Relaxed structures: Ga5As4Sb

Films of Ga5As4Sb with (11-20) faces were cut to different thicknesses. Each has the bulk's composition, and bare surfaces. Indices refer to the conventional cell of the ordered crystal (R3m). On the cubic axes of the simpler crystal in which As and Sb aren't told apart, (11-20) is of the type {110}. The in-plane lattice was held at the bulk's, and all atoms relaxed.

The (11-20) surface of Ga5As4Sb (R3m), 4.1 Å film, relaxed in PBE (VASP):
20
Lattice="17.0491 0 0 -1.0025 7.0901 0 0 0 15.0671" pbc="T T F"
Sb 7.16 4.45 6.015
As 11.234 0.282 6.308
As 4.116 1.521 6.291
As 14.21 3.069 6.307
As 0.144 5.834 6.311
Ga 6.292 2.228 7.229
Ga 9.46 5.186 7.189
Ga 13.416 0.93 7.26
Ga 16.393 3.698 7.265
Ga 2.322 6.481 7.278
Ga 16.895 0.153 7.802
Ga 2.823 2.936 7.789
Ga 12.915 4.475 7.807
Ga 5.79 5.773 7.838
Ga 9.961 1.641 7.878
As 0.645 2.289 8.756
As 10.733 3.827 8.759
As 3.615 5.066 8.776
As 13.708 6.614 8.76
Sb 7.661 0.905 9.052

The (11-20) surface of Ga5As4Sb (R3m), 6.2 Å film, relaxed in PBE (VASP):
30
Lattice="17.0491 0 0 -1.0025 7.0901 0 0 0 17.1342" pbc="T T F"
Sb 6.992 4.686 6.067
As 11.138 0.388 6.302
As 3.869 1.753 6.305
As 14.048 3.222 6.308
As -0.036 6.021 6.313
Ga 6.237 2.246 6.782
Ga 13.466 0.899 6.921
Ga 16.384 3.709 6.927
Ga 9.509 5.152 6.883
Ga 2.298 6.516 6.929
Sb 7.679 0.9 8.567
Ga 10.373 1.244 8.567
As 0.607 2.32 8.567
Ga 3.114 2.624 8.567
As 10.749 3.767 8.567
Ga 13.26 4.092 8.567
As 3.588 5.125 8.567
Ga 6.11 5.369 8.567
As 13.722 6.595 8.567
Ga -0.824 6.904 8.567
Ga 13.466 0.899 10.213
Ga 16.384 3.709 10.208
Ga 2.298 6.516 10.206
Ga 9.509 5.152 10.251
Ga 6.237 2.246 10.352
As 11.138 0.388 10.832
As 3.869 1.753 10.829
As 14.048 3.222 10.826
As -0.036 6.021 10.821
Sb 6.992 4.686 11.067

The (11-20) surface of Ga5As4Sb (R3m), 8.3 Å film, relaxed in PBE (VASP):
40
Lattice="17.0491 0 0 -1.0025 7.0901 0 0 0 19.2013" pbc="T T F"
Sb 7.018 4.667 5.917
As 11.127 0.403 6.317
As 3.859 1.751 6.295
As 14.074 3.206 6.316
As -0.056 6.018 6.323
Ga 6.201 2.319 6.84
Ga 13.419 0.937 7.05
Ga 9.448 5.195 6.962
Ga 2.24 6.558 7.042
Ga 16.366 3.74 7.056
Ga 6.019 5.485 8.298
Ga 10.265 1.344 8.475
Ga 3.075 2.703 8.476
Ga 13.186 4.169 8.454
Ga -0.907 6.979 8.477
Sb 7.602 0.967 8.626
As 0.591 2.358 8.646
As 10.702 3.83 8.61
As 3.548 5.178 8.61
As 13.664 6.64 8.649
As 11.203 0.285 10.591
As 4.049 1.633 10.591
As 14.165 3.095 10.552
Sb 7.1 4.512 10.575
As 0.089 5.903 10.556
Ga 13.687 0.624 10.747
Ga -0.406 3.434 10.724
Ga 9.764 4.889 10.726
Ga 2.574 6.248 10.725
Ga 6.521 1.94 10.903
Ga 16.868 0.195 12.145
Ga 9.95 1.65 12.24
Ga 2.741 3.013 12.159
Ga 12.918 4.482 12.151
Ga 5.7 5.864 12.361
As 0.445 2.473 12.878
As 10.626 3.948 12.884
As 3.358 5.296 12.907
As 13.572 6.751 12.885
Sb 7.519 1.122 13.284
